Trigonal CsKHfF6 from first principles

CsKHfF6 was derived from CsInZrF6 (C2) by replacing In by K, then replacing Zr by Hf.

We optimised the atoms and lattice with plane-wave r2SCAN in our DFT code, keeping the symmetry. We then ran the hybrid HSE06 (our DFT code) on the result. For comparison we relaxed it with PBEsol (our DFT code).

Computing times, on virtual CPUs of a shared AMD EPYC server
Method | k-points | One run
r2SCAN (our DFT code) | 5×5×5 | 41 s on 1 CPU
PBEsol (our DFT code) | 5×5×5 | 32 s on 1 CPU
r2SCAN+D3(BJ) (our DFT code) | 5×5×5 | 77 s on 1 CPU
MS-PBEl (VASP) | 5×5×5 | not given
HSE06 (our DFT code) | 3×3×3 | 52 s on 1 CPU
HSE06+BSE (VASP) | 4×4×3 | not given
One run is the wall time to compute the 9-atom cell from scratch, at fixed geometry with those k-points, plus any analysis of its bands, orbitals and charges, which differs between methods. The time of a method with +BSE in its name includes its semilocal bands and screening, but not the run whose gap it borrows.

The crystal is trigonal (P312). Its primitive cell in JSON:
{"lattice_angstrom": [[-3.2152, 0.0, 5.5689], [6.4304, 0.0, 0.0], [0.0, 5.7927, 0.0]], "species": ["F", "F", "F", "F", "F", "F", "Hf", "K", "Cs"], "fractional": [[0.5854, 0.6565, 0.3055], [0.3435, 0.4146, 0.6945], [0.3435, 0.9308, 0.3055], [0.0692, 0.6565, 0.6945], [0.0692, 0.4146, 0.3055], [0.5854, 0.9308, 0.6945], [0.3327, 0.6673, 0.5], [0.666, 0.334, 0.5], [0.9994, 0.0006, 0.0]]}

Property | Method and value
Band gap (eV) | r2SCAN gives 7.61, HSE06 gives 8.81, PBEsol gives 6.90
Formation energy (eV/atom) | r2SCAN gives −3.674, PBEsol gives −3.429
Volume per atom (Å³) | r2SCAN gives 23.05, PBEsol gives 22.89
Mean static permittivity | PBEsol gives 6.3

In r2SCAN the gap is direct; the valence edge is mainly F p. MS-PBEl in the program VASP disagrees on the volume per atom, giving 24.83 Å³. The hybrid M06-2X in the program VASP has no result, as it failed a test of convergence. Excitons were added by the Bethe-Salpeter equation (HSE06+BSE, in VASP), on PBEsol bands moved rigidly to the gap of HSE06. In tests, such excitons' binding energies lay up to 35% above those of published calculations. The ions are held still. In a polar crystal their screening weakens the real binding, at times severalfold if it is well under 1 eV. The equation's k-mesh and limited bands can put its refractive index 5% off, or 10% near the absorption edge. HSE06's gap is often 1 to 3 eV too narrow in a wide-gap crystal, and about 1 eV in a thin film, which puts the excitons too low by as much, and an index up to 15% too high. In HSE06+BSE, the lowest direct exciton's binding energy is 3.05 eV, the lowest bright exciton's energy is 6.19 eV and the mean refractive index at 589 nm is 1.46. The binding energy counts from the smallest direct gap, and that exciton is dark or weak.

At 0 K, r2SCAN finds a vibration that is very soft or unstable, though PBEsol finds no imaginary vibration at the zone centre.